Crystal record: Ag2CdGeTe4 (I-42m)

The starting structure is a calculated one from the Open Quantum Materials Database.

Method
VASP relaxed the cell in r2SCAN, with PBE PAW potentials (Ge_d, Ag, Cd, Te), a 500 eV cutoff, Gaussian smearing of 0.02 eV. That geometry also served for the hybrid HSE06 (VASP). A copy was also relaxed with PBEsol (VASP) and the machine-learned potential PET-OMAD-S.

Computing times, on virtual CPUs of a shared Intel Xeon server
Method | k-points | One run
r2SCAN (VASP) | 5×5×5 | not given
r2SCAN (GPAW) | 5×5×5 | 9.8 min on 8 CPUs
PBEsol (VASP) | 5×5×5 | not given
HSE06 (VASP) | 3×3×3 | not given
HSEsol (VASP) | 3×3×3 | not given
PET-OMAD-S | n/a | under 1 s on 1 CPU
One run is the wall time to compute the 8-atom cell from scratch, at fixed geometry with those k-points, plus any analysis of its bands, orbitals and charges, which differs between methods.

Spin-orbit coupling is left out of the properties listed below, though the crystal holds Te.

Properties
Method | Band gap (eV) | Formation energy (eV/atom) | Volume per atom (Å³) | Bulk modulus (GPa)
r2SCAN | 0.06 | −0.211 | 32.22 | n/a
HSE06 | 0.53 | n/a | n/a | n/a
PBEsol | 0.00 | −0.109 | 31.24 | n/a
PET-OMAD-S | n/a | −0.095 | 31.39 | 45

The r2SCAN gap is so narrow that the bands may be crossed or inverted.

Stability
At 0 K, PET-OMAD-S finds no imaginary vibration in a supercell of 64 atoms.

Structure
The crystal is tetragonal, I-42m (No. 121), with a = 6.362 Å, c = 12.738 Å. Its sites are Ge 2b (0, 0, 1/2); Ag 4d (0, 1/2, 1/4); Cd 2a (0, 0, 0); Te 8i (0.267, 0.267, 0.1243). Cd has 4 Te at 2.88 Å; Ag has 4 Te at 2.76 Å; Ge has 4 Te at 2.63 Å.